Relaxed structures: Ga4As3Sb

In Ga4As3Sb, a fraction x of the Ga atoms was replaced by Al. Every composition used one cell of 16 atoms with 8 of these sites, and the atoms and the lattice relaxed.

Ga4As3Sb (Pm), relaxed in HSE06 (VASP):
{"group": "Pm", "cell": {"a": 6.728, "b": 4.082, "c": 7.075, "beta": 90.03}, "sites": [["As", "1a", 0.1241, 0, 0.6716], ["As", "1b", 0.1274, 0.5, 0.1622], ["As", "1b", 0.6242, 0.5, 0.832], ["Ga", "1a", 0.0193, 0, 0.3339], ["Ga", "1a", 0.4929, 0, 0.6804], ["Ga", "1b", 0.4927, 0.5, 0.152], ["Ga", "1b", 0.9951, 0.5, 0.8334], ["Sb", "1a", 0.6283, 0, 0.3345]]}

Ga4As3Sb (Pm), relaxed in PBEsol (VASP):
{"group": "Pm", "cell": {"a": 6.711, "b": 4.068, "c": 7.059, "beta": 90.01}, "sites": [["As", "1a", 0.1273, 0, 0.1621], ["As", "1a", 0.6244, 0, 0.8316], ["As", "1b", 0.1239, 0.5, 0.6719], ["Ga", "1a", 0.4925, 0, 0.1513], ["Ga", "1a", 0.9948, 0, 0.8336], ["Ga", "1b", 0.0199, 0.5, 0.3343], ["Ga", "1b", 0.4924, 0.5, 0.6803], ["Sb", "1b", 0.6287, 0.5, 0.3348]]}

Ga4As3Sb (Pm), relaxed in r2SCAN (VASP):
{"group": "Pm", "cell": {"a": 6.725, "b": 4.077, "c": 7.066, "beta": 90.02}, "sites": [["As", "1a", 0.1278, 0, 0.162], ["As", "1a", 0.6243, 0, 0.8321], ["As", "1b", 0.1241, 0.5, 0.6715], ["Ga", "1a", 0.4926, 0, 0.152], ["Ga", "1a", 0.9949, 0, 0.8333], ["Ga", "1b", 0.0193, 0.5, 0.3336], ["Ga", "1b", 0.4926, 0.5, 0.6807], ["Sb", "1b", 0.6284, 0.5, 0.3347]]}

AlGa3As3Sb (Cm), relaxed in HSE06 (VASP):
{"group": "Cm", "cell": {"a": 13.463, "b": 8.173, "c": 9.766, "beta": 133.52}, "sites": [["Al", "2a", 0.0946, 0, 0.6665], ["Al", "2a", 0.1548, 0.5, 0.318], ["As", "2a", 0.4757, 0, 0.328], ["As", "2a", 0.4764, 0.5, 0.3285], ["As", "4b", 0.1462, 0.2502, 0.1686], ["As", "4b", 0.2325, 0.2503, 0.8378], ["Ga", "2a", 0.0924, 0.5, 0.6663], ["Ga", "2a", 0.1566, 0, 0.32], ["Ga", "4b", 0.3305, 0.2502, 0.1663], ["Ga", "4b", 0.4205, 0.2513, 0.8483], ["Sb", "2a", 0.397, 0, 0.6665], ["Sb", "2a", 0.397, 0.5, 0.6643]]}

AlGa3As3Sb (Cm), relaxed in PBEsol (VASP):
{"group": "Cm", "cell": {"a": 13.434, "b": 8.15, "c": 9.746, "beta": 133.52}, "sites": [["Al", "2a", 0.0954, 0, 0.6663], ["Al", "2a", 0.1539, 0.5, 0.3174], ["As", "2a", 0.4748, 0, 0.3278], ["As", "2a", 0.476, 0.5, 0.3274], ["As", "4b", 0.1465, 0.2498, 0.1687], ["As", "4b", 0.2329, 0.2511, 0.8383], ["Ga", "2a", 0.0921, 0.5, 0.666], ["Ga", "2a", 0.1566, 0, 0.32], ["Ga", "4b", 0.3302, 0.2503, 0.1661], ["Ga", "4b", 0.4208, 0.2519, 0.8489], ["Sb", "2a", 0.3969, 0, 0.6668], ["Sb", "2a", 0.3973, 0.5, 0.6639]]}

AlGa3As3Sb (Cm), relaxed in r2SCAN (VASP):
{"group": "Cm", "cell": {"a": 13.46, "b": 8.161, "c": 9.757, "beta": 133.55}, "sites": [["Al", "2a", 0.0948, 0, 0.6666], ["Al", "2a", 0.1542, 0.5, 0.3175], ["As", "2a", 0.4756, 0, 0.3281], ["As", "2a", 0.4764, 0.5, 0.3283], ["As", "4b", 0.1463, 0.2502, 0.1685], ["As", "4b", 0.2328, 0.2503, 0.838], ["Ga", "2a", 0.0925, 0.5, 0.6667], ["Ga", "2a", 0.1564, 0, 0.3196], ["Ga", "4b", 0.3303, 0.2503, 0.1662], ["Ga", "4b", 0.4205, 0.2514, 0.8484], ["Sb", "2a", 0.3971, 0.5, 0.6643], ["Sb", "2a", 0.3971, 0, 0.6666]]}

Al5Ga3As6Sb2 (Cm), relaxed in HSE06 (VASP):
{"group": "Cm", "cell": {"a": 13.46, "b": 8.175, "c": 9.768, "beta": 133.51}, "sites": [["Al", "2a", 0.1706, 0, 0.8506], ["Al", "4b", 0.3442, 0.25, 0.6665], ["Al", "4b", 0.4052, 0.2498, 0.3182], ["As", "2a", 0.3957, 0.5, 0.1686], ["As", "2a", 0.3968, 0, 0.1694], ["As", "2a", 0.4821, 0.5, 0.8385], ["As", "2a", 0.4826, 0, 0.8373], ["As", "4b", 0.226, 0.2499, 0.3283], ["Ga", "2a", 0.08, 0, 0.1669], ["Ga", "2a", 0.0805, 0.5, 0.1659], ["Ga", "2a", 0.1704, 0.5, 0.8469], ["Sb", "4b", 0.1471, 0.249, 0.6649]]}

Al5Ga3As6Sb2 (Cm), relaxed in PBEsol (VASP):
{"group": "Cm", "cell": {"a": 13.451, "b": 8.171, "c": 9.763, "beta": 133.51}, "sites": [["Al", "2a", 0.171, 0, 0.8517], ["Al", "4b", 0.3445, 0.2499, 0.6665], ["Al", "4b", 0.4048, 0.2497, 0.3177], ["As", "2a", 0.3956, 0.5, 0.1683], ["As", "2a", 0.398, 0, 0.1701], ["As", "2a", 0.4823, 0.5, 0.8396], ["As", "2a", 0.4834, 0, 0.8381], ["As", "4b", 0.2252, 0.2497, 0.3273], ["Ga", "2a", 0.0795, 0, 0.167], ["Ga", "2a", 0.0806, 0.5, 0.1657], ["Ga", "2a", 0.1706, 0.5, 0.8469], ["Sb", "4b", 0.147, 0.2491, 0.665]]}

Al3GaAs3Sb (Cm), relaxed in HSE06 (VASP):
{"group": "Cm", "cell": {"a": 13.456, "b": 8.175, "c": 9.767, "beta": 133.49}, "sites": [["Al", "2a", 0.0809, 0.5, 0.1658], ["Al", "2a", 0.1708, 0, 0.8512], ["Al", "4b", 0.3442, 0.2497, 0.6663], ["Al", "4b", 0.4051, 0.2495, 0.3183], ["As", "2a", 0.3957, 0.5, 0.1688], ["As", "2a", 0.3976, 0, 0.1696], ["As", "2a", 0.482, 0.5, 0.8383], ["As", "2a", 0.4827, 0, 0.8378], ["As", "4b", 0.2257, 0.2503, 0.3279], ["Ga", "2a", 0.08, 0, 0.1669], ["Ga", "2a", 0.1704, 0.5, 0.8468], ["Sb", "4b", 0.147, 0.2488, 0.6649]]}

Al3GaAs3Sb (Cm), relaxed in PBEsol (VASP):
{"group": "Cm", "cell": {"a": 13.451, "b": 8.173, "c": 9.763, "beta": 133.5}, "sites": [["Al", "2a", 0.081, 0.5, 0.1656], ["Al", "2a", 0.171, 0, 0.8522], ["Al", "4b", 0.3445, 0.2495, 0.6662], ["Al", "4b", 0.4047, 0.2494, 0.3179], ["As", "2a", 0.3954, 0.5, 0.1684], ["As", "2a", 0.3984, 0, 0.1703], ["As", "2a", 0.482, 0.5, 0.8394], ["As", "2a", 0.4834, 0, 0.8379], ["As", "4b", 0.2251, 0.2496, 0.3273], ["Ga", "2a", 0.0793, 0, 0.167], ["Ga", "2a", 0.1707, 0.5, 0.8464], ["Sb", "4b", 0.1471, 0.2486, 0.665]]}

Al3GaAs3Sb (Cm), relaxed in r2SCAN (VASP):
{"group": "Cm", "cell": {"a": 13.47, "b": 8.175, "c": 9.772, "beta": 133.52}, "sites": [["Al", "2a", 0.0809, 0.5, 0.1656], ["Al", "2a", 0.1708, 0, 0.8519], ["Al", "4b", 0.3444, 0.2496, 0.6664], ["Al", "4b", 0.4047, 0.2493, 0.3179], ["As", "2a", 0.3955, 0.5, 0.1687], ["As", "2a", 0.3978, 0, 0.1696], ["As", "2a", 0.482, 0.5, 0.8386], ["As", "2a", 0.4831, 0, 0.8379], ["As", "4b", 0.2257, 0.2502, 0.3278], ["Ga", "2a", 0.0795, 0, 0.1669], ["Ga", "2a", 0.1705, 0.5, 0.8466], ["Sb", "4b", 0.1471, 0.2487, 0.665]]}

Al4As3Sb (Pm), relaxed in HSE06 (VASP):
{"group": "Pm", "cell": {"a": 6.728, "b": 4.089, "c": 7.09, "beta": 90.01}, "sites": [["Al", "1a", 0.4917, 0, 0.1505], ["Al", "1a", 0.9951, 0, 0.8335], ["Al", "1b", 0.022, 0.5, 0.334], ["Al", "1b", 0.4919, 0.5, 0.6818], ["As", "1a", 0.1262, 0, 0.1616], ["As", "1a", 0.6248, 0, 0.8309], ["As", "1b", 0.1232, 0.5, 0.6723], ["Sb", "1b", 0.6291, 0.5, 0.3355]]}

Al4As3Sb (Pm), relaxed in PBEsol (VASP):
{"group": "Pm", "cell": {"a": 6.73, "b": 4.091, "c": 7.093, "beta": 90.01}, "sites": [["Al", "1a", 0.4917, 0, 0.1502], ["Al", "1a", 0.9948, 0, 0.8334], ["Al", "1b", 0.0226, 0.5, 0.3341], ["Al", "1b", 0.4915, 0.5, 0.6821], ["As", "1a", 0.126, 0, 0.1613], ["As", "1a", 0.625, 0, 0.8305], ["As", "1b", 0.1229, 0.5, 0.6725], ["Sb", "1b", 0.6294, 0.5, 0.3359]]}

Al4As3Sb (Pm), relaxed in r2SCAN (VASP):
{"group": "Pm", "cell": {"a": 6.737, "b": 4.09, "c": 7.093, "beta": 90.01}, "sites": [["Al", "1a", 0.4913, 0, 0.1502], ["Al", "1a", 0.9949, 0, 0.8335], ["Al", "1b", 0.0221, 0.5, 0.3339], ["Al", "1b", 0.4917, 0.5, 0.6822], ["As", "1a", 0.1264, 0, 0.1614], ["As", "1a", 0.6249, 0, 0.831], ["As", "1b", 0.1234, 0.5, 0.6723], ["Sb", "1b", 0.6293, 0.5, 0.3356]]}
